Relaxed structures: GaAl2P3

Films of GaAl2P3 with (010) faces were cut to different thicknesses. Each has the bulk's composition, and bare surfaces. Indices refer to the conventional cell of the ordered crystal (Imm2). On the cubic axes of the simpler crystal in which Al and Ga aren't told apart, (010) is of the type {110}. The in-plane lattice was held at the bulk's, and all atoms relaxed.

The (010) surface of GaAl2P3 (Imm2), 5.8 Å film, relaxed in PBEsol (VASP):
6
Lattice="3.8622 0 0 0 5.4585 0 0 0 16.8596" pbc="T T F"
P 0 1.354 6.298
Al 1.931 2.525 6.85
Ga 0 0.239 8.43
P 1.931 4.284 8.43
Al 1.931 2.525 10.009
P 0 1.354 10.561

The (010) surface of GaAl2P3 (Imm2), 11.6 Å film, relaxed in PBEsol (VASP):
12
Lattice="3.8622 0 0 0 5.4585 0 0 0 22.652" pbc="T T F"
P 0 1.3 6.291
Al 1.931 2.415 6.94
Ga 0 0.105 8.334
P 1.931 4.198 8.446
P 0 1.442 10.318
Al 1.931 2.822 10.395
Al 0 0.093 12.257
P 1.931 4.171 12.334
P 0 1.469 14.206
Ga 1.931 2.834 14.318
Al 0 5.144 15.712
P 1.931 4.03 16.361

The (010) surface of GaAl2P3 (Imm2), 17.4 Å film, relaxed in PBEsol (VASP):
18
Lattice="3.8622 0 0 0 5.4585 0 0 0 28.4444" pbc="T T F"
P 0 1.268 6.295
Al 1.931 2.386 6.934
Ga 0 0.078 8.342
P 1.931 4.17 8.438
P 0 1.408 10.33
Al 1.931 2.787 10.379
Al 0 0.065 12.282
P 1.931 4.155 12.304
P 0 1.426 14.222
Ga 1.931 2.784 14.222
P 1.931 4.155 16.141
Al 0 0.065 16.163
P 0 1.408 18.114
Al 1.931 2.787 18.066
P 1.931 4.17 20.006
Ga 0 0.078 20.103
Al 1.931 2.386 21.511
P 0 1.268 22.15
